Relaxed structures: In2GaAl2P5

In In2GaAl2P5, every Ga atom was replaced by B, As or Sb. Each began in the structure of In2GaAl2P5, and the atoms and the lattice relaxed within its symmetry.

In2GaAl2P5 (I-4m2), relaxed in r2SCAN+SOC:
{"group": "I-4m2", "cell": {"a": 3.982, "c": 28.295}, "sites": [["Al", "4e", 0, 0, 0.2029], ["Ga", "2a", 0, 0, 0], ["In", "4e", 0, 0, 0.3985], ["P", "2d", 0, 0.5, 0.75], ["P", "4f", 0, 0.5, 0.1567], ["P", "4f", 0, 0.5, 0.5464]]}

In2BAl2P5 (I-4m2), relaxed in PBEsol:
{"group": "I-4m2", "cell": {"a": 3.798, "c": 28.054}, "sites": [["Al", "4e", 0, 0, 0.2003], ["B", "2a", 0, 0, 0], ["In", "4e", 0, 0, 0.4061], ["P", "2d", 0, 0.5, 0.75], ["P", "4f", 0, 0.5, 0.1515], ["P", "4f", 0, 0.5, 0.5358]]}

In2BAl2P5 (I-4m2), relaxed in r2SCAN+SOC:
{"group": "I-4m2", "cell": {"a": 3.815, "c": 28.161}, "sites": [["Al", "4e", 0, 0, 0.2006], ["B", "2a", 0, 0, 0], ["In", "4e", 0, 0, 0.4054], ["P", "2d", 0, 0.5, 0.75], ["P", "4f", 0, 0.5, 0.1521], ["P", "4f", 0, 0.5, 0.5366]]}

In2AsAl2P5 (I-4m2), relaxed in r2SCAN+SOC:
{"group": "I-4m2", "cell": {"a": 4.166, "c": 26.171}, "sites": [["Al", "4e", 0, 0, 0.2026], ["As", "2a", 0, 0, 0], ["In", "4e", 0, 0, 0.4009], ["P", "2d", 0, 0.5, 0.75], ["P", "4f", 0, 0.5, 0.1553], ["P", "4f", 0, 0.5, 0.5421]]}

In2SbAl2P5 (I-4m2), unstable to distortion according to a learned potential, relaxed in PBEsol:
{"group": "I-4m2", "cell": {"a": 4.034, "c": 29.75}, "sites": [["Al", "4e", 0, 0, 0.2062], ["In", "4e", 0, 0, 0.3884], ["P", "2d", 0, 0.5, 0.75], ["P", "4f", 0, 0.5, 0.1632], ["P", "4f", 0, 0.5, 0.5602], ["Sb", "2a", 0, 0, 0]]}

In2SbAl2P5 (I-4m2), unstable to distortion according to a learned potential, relaxed in r2SCAN+SOC:
{"group": "I-4m2", "cell": {"a": 4.049, "c": 29.94}, "sites": [["Al", "4e", 0, 0, 0.2064], ["In", "4e", 0, 0, 0.3881], ["P", "2d", 0, 0.5, 0.75], ["P", "4f", 0, 0.5, 0.1636], ["P", "4f", 0, 0.5, 0.5607], ["Sb", "2a", 0, 0, 0]]}

In2SbAl2P5 (I-4m2), held on the lattice of In2GaAl2P5, relaxed in r2SCAN:
{"group": "I-4m2", "cell": {"a": 3.983, "c": 28.286}, "sites": [["Al", "4e", 0, 0, 0.2066], ["In", "4e", 0, 0, 0.3881], ["P", "2d", 0, 0.5, 0.75], ["P", "4f", 0, 0.5, 0.1639], ["P", "4f", 0, 0.5, 0.5602], ["Sb", "2a", 0, 0, 0]]}

In2SbAl2P5 (I-4m2), held on the lattice of In2GaAl2P5, relaxed in PBEsol:
{"group": "I-4m2", "cell": {"a": 3.974, "c": 28.151}, "sites": [["Al", "4e", 0, 0, 0.2064], ["In", "4e", 0, 0, 0.3885], ["P", "2d", 0, 0.5, 0.75], ["P", "4f", 0, 0.5, 0.1634], ["P", "4f", 0, 0.5, 0.5595], ["Sb", "2a", 0, 0, 0]]}

In2SbAl2P5 (I-4m2), held on the lattice of In2GaAl2P5, relaxed in r2SCAN+SOC:
{"group": "I-4m2", "cell": {"a": 3.983, "c": 28.28}, "sites": [["Al", "4e", 0, 0, 0.2066], ["In", "4e", 0, 0, 0.3881], ["P", "2d", 0, 0.5, 0.75], ["P", "4f", 0, 0.5, 0.1639], ["P", "4f", 0, 0.5, 0.5602], ["Sb", "2a", 0, 0, 0]]}
